Orthorhombic PtCo4Al7 from first principles

This crystal was modelled from IrCu4Al7 (Pmmm; itself made from Al2Cu by substitution) by replacing Cu by Co, then replacing Ir by Pt.

How was it computed?
The geometry is from PBE (VASP, 450 eV cutoff) under symmetry constraints. Single-point runs followed with r2SCAN (VASP). Values from the machine-learned potential SevenNet-l3i5 follow a separate relaxation.

Computing times, on virtual CPUs of a shared server
Method | k-points | One run
PBE (VASP) | 8×6×4 | 1.7 min on 6 CPUs
r2SCAN (VASP) | 8×6×4 | 5.2 min on 12 CPUs
SevenNet-l3i5 | n/a | 1.3 s on 1 CPU
One run is the wall time to compute the 12-atom cell from scratch, at fixed geometry with those k-points, plus any analysis of its bands, orbitals and charges, which differs between methods.

The density of states is a broadened average over interpolated bands, and can be 20% or more from the value at the Fermi level itself. The properties listed below are for a state with no moment on Co.

Where are the atoms?
The crystal is orthorhombic (Pmmm). Its primitive cell in extended XYZ format, in Å:
12
Lattice="-4.1857 0 0 0 -5.3281 0 0 0 8.1065" pbc="T T T"
Al 0 -2.664 6.175
Al -2.093 0 0
Al 0 0 6.04
Al -2.093 -2.664 4.053
Al 0 -2.664 1.931
Al -2.093 0 4.053
Al 0 0 2.067
Co 0 -4.098 0
Co 0 -1.23 0
Co 0 -3.969 4.053
Co 0 -1.359 4.053
Pt -2.093 -2.664 0

What does the calculation predict?
Formation energy (eV/atom): PBE gives −0.413, SevenNet-l3i5 gives −0.489
Volume per atom (Å³): PBE gives 15.07, SevenNet-l3i5 gives 15.06
Bulk modulus (GPa): SevenNet-l3i5 gives 140
Density of states within 0.4 eV of E_F (states/eV per atom): PBE gives 0.54, r2SCAN gives 0.48

It has no band gap in PBE, and the states at the Fermi level are mainly Co d.

What is known of its stability?
At 0 K, SevenNet-l3i5 finds a vibration that is very soft or unstable.